Relaxed structures: TiMnCoGe

In TiMnCoGe, every Ti atom was replaced by Zr or Hf. Each began in the structure of TiMnCoGe, and the atoms and the lattice relaxed within its symmetry.

TiMnCoGe (F-43m), relaxed in GAM (VASP):
{"group": "F-43m", "cell": {"a": 5.776}, "sites": [["Co", "4d", 0.25, 0.25, 0.75], ["Ge", "4b", 0, 0, 0.5], ["Mn", "4c", 0.25, 0.25, 0.25], ["Ti", "4a", 0, 0, 0]]}

TiMnCoGe (F-43m), relaxed in WC (GPAW):
{"group": "F-43m", "cell": {"a": 5.763}, "sites": [["Co", "4d", 0.25, 0.25, 0.75], ["Ge", "4b", 0, 0, 0.5], ["Mn", "4c", 0.25, 0.25, 0.25], ["Ti", "4a", 0, 0, 0]]}

TiMnCoGe (F-43m), relaxed in B3PW91 (VASP):
{"group": "F-43m", "cell": {"a": 5.762}, "sites": [["Co", "4d", 0.25, 0.25, 0.75], ["Ge", "4b", 0, 0, 0.5], ["Mn", "4c", 0.25, 0.25, 0.25], ["Ti", "4a", 0, 0, 0]]}

ZrMnCoGe (F-43m), relaxed in PBEsol (VASP):
{"group": "F-43m", "cell": {"a": 5.966}, "sites": [["Co", "4d", 0.25, 0.25, 0.75], ["Ge", "4b", 0, 0, 0.5], ["Mn", "4c", 0.25, 0.25, 0.25], ["Zr", "4a", 0, 0, 0]]}

ZrMnCoGe (F-43m), relaxed in GAM (VASP):
{"group": "F-43m", "cell": {"a": 6.012}, "sites": [["Co", "4d", 0.25, 0.25, 0.75], ["Ge", "4b", 0, 0, 0.5], ["Mn", "4c", 0.25, 0.25, 0.25], ["Zr", "4a", 0, 0, 0]]}

ZrMnCoGe (F-43m), relaxed in WC (GPAW):
{"group": "F-43m", "cell": {"a": 5.982}, "sites": [["Co", "4d", 0.25, 0.25, 0.75], ["Ge", "4b", 0, 0, 0.5], ["Mn", "4c", 0.25, 0.25, 0.25], ["Zr", "4a", 0, 0, 0]]}

ZrMnCoGe (F-43m), relaxed in r2SCAN+rVV10 (VASP):
{"group": "F-43m", "cell": {"a": 5.987}, "sites": [["Co", "4d", 0.25, 0.25, 0.75], ["Ge", "4b", 0, 0, 0.5], ["Mn", "4c", 0.25, 0.25, 0.25], ["Zr", "4a", 0, 0, 0]]}

ZrMnCoGe (F-43m), relaxed in B3PW91 (VASP):
{"group": "F-43m", "cell": {"a": 6.002}, "sites": [["Co", "4d", 0.25, 0.25, 0.75], ["Ge", "4b", 0, 0, 0.5], ["Mn", "4c", 0.25, 0.25, 0.25], ["Zr", "4a", 0, 0, 0]]}

HfMnCoGe (F-43m), relaxed in PBEsol (VASP):
{"group": "F-43m", "cell": {"a": 5.932}, "sites": [["Co", "4d", 0.25, 0.25, 0.75], ["Ge", "4b", 0, 0, 0.5], ["Hf", "4a", 0, 0, 0], ["Mn", "4c", 0.25, 0.25, 0.25]]}

HfMnCoGe (F-43m), relaxed in GAM (VASP):
{"group": "F-43m", "cell": {"a": 5.976}, "sites": [["Co", "4d", 0.25, 0.25, 0.75], ["Ge", "4b", 0, 0, 0.5], ["Hf", "4a", 0, 0, 0], ["Mn", "4c", 0.25, 0.25, 0.25]]}

HfMnCoGe (F-43m), relaxed in WC (GPAW):
{"group": "F-43m", "cell": {"a": 5.962}, "sites": [["Co", "4d", 0.25, 0.25, 0.75], ["Ge", "4b", 0, 0, 0.5], ["Hf", "4a", 0, 0, 0], ["Mn", "4c", 0.25, 0.25, 0.25]]}

HfMnCoGe (F-43m), relaxed in r2SCAN+rVV10 (VASP):
{"group": "F-43m", "cell": {"a": 5.945}, "sites": [["Co", "4d", 0.25, 0.25, 0.75], ["Ge", "4b", 0, 0, 0.5], ["Hf", "4a", 0, 0, 0], ["Mn", "4c", 0.25, 0.25, 0.25]]}

HfMnCoGe (F-43m), relaxed in HSE06 (our DFT code):
{"group": "F-43m", "cell": {"a": 5.962}, "sites": [["Co", "4d", 0.25, 0.25, 0.75], ["Ge", "4b", 0, 0, 0.5], ["Hf", "4a", 0, 0, 0], ["Mn", "4c", 0.25, 0.25, 0.25]]}

HfMnCoGe (F-43m), relaxed in B3PW91 (VASP):
{"group": "F-43m", "cell": {"a": 5.961}, "sites": [["Co", "4d", 0.25, 0.25, 0.75], ["Ge", "4b", 0, 0, 0.5], ["Hf", "4a", 0, 0, 0], ["Mn", "4c", 0.25, 0.25, 0.25]]}

ZrMnCoGe (F-43m), held on the lattice of TiMnCoGe, spin-polarized, relaxed in r2SCAN (our DFT code):
{"group": "F-43m", "cell": {"a": 5.768}, "sites": [["Co", "4d", 0.25, 0.25, 0.75], ["Ge", "4b", 0, 0, 0.5], ["Mn", "4c", 0.25, 0.25, 0.25], ["Zr", "4a", 0, 0, 0]]}

ZrMnCoGe (F-43m), held on the lattice of TiMnCoGe, spin-polarized, relaxed in PBEsol (VASP):
{"group": "F-43m", "cell": {"a": 5.742}, "sites": [["Co", "4d", 0.25, 0.25, 0.75], ["Ge", "4b", 0, 0, 0.5], ["Mn", "4c", 0.25, 0.25, 0.25], ["Zr", "4a", 0, 0, 0]]}

ZrMnCoGe (F-43m), held on the lattice of TiMnCoGe, spin-polarized, relaxed in WC (GPAW):
{"group": "F-43m", "cell": {"a": 5.763}, "sites": [["Co", "4d", 0.25, 0.25, 0.75], ["Ge", "4b", 0, 0, 0.5], ["Mn", "4c", 0.25, 0.25, 0.25], ["Zr", "4a", 0, 0, 0]]}
